Relaxed structures: VN

The crystal structure of VN at 9 GPa was changed from rocksalt to WC type, NiAs type or wurtzite. The composition was held, and the atoms and the lattice relaxed at 9 GPa within each structure's symmetry.

VN (P-6m2), at 9 GPa, relaxed in PBEsol (VASP):
{"group": "P-6m2", "cell": {"a": 2.689, "c": 2.607}, "sites": [["N", "1d", "1/3", "2/3", 0.5], ["V", "1a", 0, 0, 0]]}

VN (P63/mmc), at 9 GPa, relaxed in PBEsol (VASP):
{"group": "P6_3/mmc", "cell": {"a": 2.694, "c": 5.235}, "sites": [["N", "2c", "1/3", "2/3", 0.25], ["V", "2a", 0, 0, 0]]}

VN (P63mc), at 9 GPa, relaxed in PBEsol (VASP):
{"group": "P6_3mc", "cell": {"a": 2.919, "c": 5.432}, "sites": [["N", "2b", "1/3", "2/3", 0.3566], ["V", "2b", "1/3", "2/3", 0.0194]]}
